Relaxed structures: Hf4MgC2As

A uniaxial stress strained Hf4MgC2As along [0001]. Positive strain is tensile. Indices refer to the conventional cell of the ordered crystal (P-6m2). The atoms and the rest of the lattice relaxed, so that the only stress is the imposed one.

Hf4MgC2As (P-6m2), relaxed in PBEsol (GPAW):
{"group": "P-6m2", "cell": {"a": 3.318, "c": 14.094}, "sites": [["As", "1b", 0, 0, 0.5], ["C", "2h", "1/3", "2/3", 0.2734], ["Hf", "2g", 0, 0, 0.1875], ["Hf", "2i", "2/3", "1/3", 0.3615], ["Mg", "1e", "2/3", "1/3", 0]]}

Hf4MgC2As (P-6m2), -0.8% uniaxial strain along [0001], relaxed in r2SCAN (VASP):
{"group": "P-6m2", "cell": {"a": 3.35, "c": 13.948}, "sites": [["As", "1b", 0, 0, 0.5], ["C", "2h", "1/3", "2/3", 0.2747], ["Hf", "2g", 0, 0, 0.1879], ["Hf", "2i", "2/3", "1/3", 0.3634], ["Mg", "1e", "2/3", "1/3", 0]]}

Hf4MgC2As (P-6m2), -0.8% uniaxial strain along [0001], relaxed in PBEsol (GPAW):
{"group": "P-6m2", "cell": {"a": 3.325, "c": 13.979}, "sites": [["As", "1b", 0, 0, 0.5], ["C", "2h", "1/3", "2/3", 0.2731], ["Hf", "2g", 0, 0, 0.1868], ["Hf", "2i", "2/3", "1/3", 0.3617], ["Mg", "1e", "2/3", "1/3", 0]]}

Hf4MgC2As (P-6m2), +0.8% uniaxial strain along [0001], relaxed in r2SCAN (VASP):
{"group": "P-6m2", "cell": {"a": 3.339, "c": 14.173}, "sites": [["As", "1b", 0, 0, 0.5], ["C", "2h", "1/3", "2/3", 0.2756], ["Hf", "2g", 0, 0, 0.1896], ["Hf", "2i", "2/3", "1/3", 0.3633], ["Mg", "1e", "2/3", "1/3", 0]]}

Hf4MgC2As (P-6m2), +0.8% uniaxial strain along [0001], relaxed in PBEsol (GPAW):
{"group": "P-6m2", "cell": {"a": 3.312, "c": 14.205}, "sites": [["As", "1b", 0, 0, 0.5], ["C", "2h", "1/3", "2/3", 0.2739], ["Hf", "2g", 0, 0, 0.1884], ["Hf", "2i", "2/3", "1/3", 0.3616], ["Mg", "1e", "2/3", "1/3", 0]]}

Hf4MgC2As (P-6m2), +1.6% uniaxial strain along [0001], relaxed in r2SCAN (VASP):
{"group": "P-6m2", "cell": {"a": 3.333, "c": 14.285}, "sites": [["As", "1b", 0, 0, 0.5], ["C", "2h", "1/3", "2/3", 0.2761], ["Hf", "2g", 0, 0, 0.1905], ["Hf", "2i", "2/3", "1/3", 0.3632], ["Mg", "1e", "2/3", "1/3", 0]]}

Hf4MgC2As (P-6m2), +1.6% uniaxial strain along [0001], relaxed in PBEsol (GPAW):
{"group": "P-6m2", "cell": {"a": 3.307, "c": 14.318}, "sites": [["As", "1b", 0, 0, 0.5], ["C", "2h", "1/3", "2/3", 0.2742], ["Hf", "2g", 0, 0, 0.1891], ["Hf", "2i", "2/3", "1/3", 0.3614], ["Mg", "1e", "2/3", "1/3", 0]]}

Hf4MgC2As (P-6m2), +1.6% uniaxial strain along [0001], other dimensions held, relaxed in r2SCAN (VASP):
{"group": "P-6m2", "cell": {"a": 3.344, "c": 14.285}, "sites": [["As", "1b", 0, 0, 0.5], ["C", "2h", "1/3", "2/3", 0.2764], ["Hf", "2g", 0, 0, 0.191], ["Hf", "2i", "2/3", "1/3", 0.3636], ["Mg", "1e", "2/3", "1/3", 0]]}

Hf4MgC2As (P-6m2), +1.6% uniaxial strain along [0001], other dimensions held, relaxed in PBEsol (GPAW):
{"group": "P-6m2", "cell": {"a": 3.318, "c": 14.318}, "sites": [["As", "1b", 0, 0, 0.5], ["C", "2h", "1/3", "2/3", 0.2746], ["Hf", "2g", 0, 0, 0.1897], ["Hf", "2i", "2/3", "1/3", 0.3618], ["Mg", "1e", "2/3", "1/3", 0]]}
